Sc5In4Ge (P4/mmm)

Sc5In4Ge was modelled from Sc5In4Ga (P4/mmm) by replacing Ga by Ge.

The geometry is from r2SCAN (VASP, 500 eV cutoff) under symmetry constraints. Values from PBEsol (VASP) and the machine-learned potential PET-OMAD-S follow a separate relaxation.

Computing times, on virtual CPUs of a shared Intel Xeon server
Method | k-points | One run
r2SCAN (VASP) | 9×9×2 | not given
r2SCAN (GPAW) | 9×9×2 | 31 min on 8 CPUs
PBEsol (VASP) | 9×9×2 | not given
OFR2 (VASP) | 9×9×2 | not given
PET-OMAD-S | n/a | under 1 s on 1 CPU
One run is the wall time to compute the 10-atom cell from scratch, at fixed geometry with those k-points, plus any analysis of its bands, orbitals and charges, which differs between methods.

The density of states is a broadened average over interpolated bands, and can be 20% or more from the value at the Fermi level itself.

The crystal is tetragonal (P4/mmm). Its primitive cell in POSCAR format:
Sc5In4Ge
1.0
3.2093 0 0
0 3.2093 0
0 0 21.0214
Sc Ge In
5 1 4
Direct
0 0 0
0 0 0.2053
0 0 0.7947
0 0 0.4139
0 0 0.5861
0.5 0.5 0.5
0.5 0.5 0.1026
0.5 0.5 0.8974
0.5 0.5 0.3081
0.5 0.5 0.6919

Property | r2SCAN | PBEsol | PET-OMAD-S
Formation energy (eV/atom) | −0.559 | −0.531 | −0.544
Volume per atom (Å³) | 21.65 | 20.90 | 20.81
Bulk modulus (GPa) | n/a | n/a | 72
Density of states at E_F (states/eV per atom) | 0.95 | 1.07 | n/a

It has no band gap in r2SCAN, and the states at the Fermi level are mainly Sc d.

At 0 K, PET-OMAD-S finds no imaginary vibration in a supercell of 40 atoms.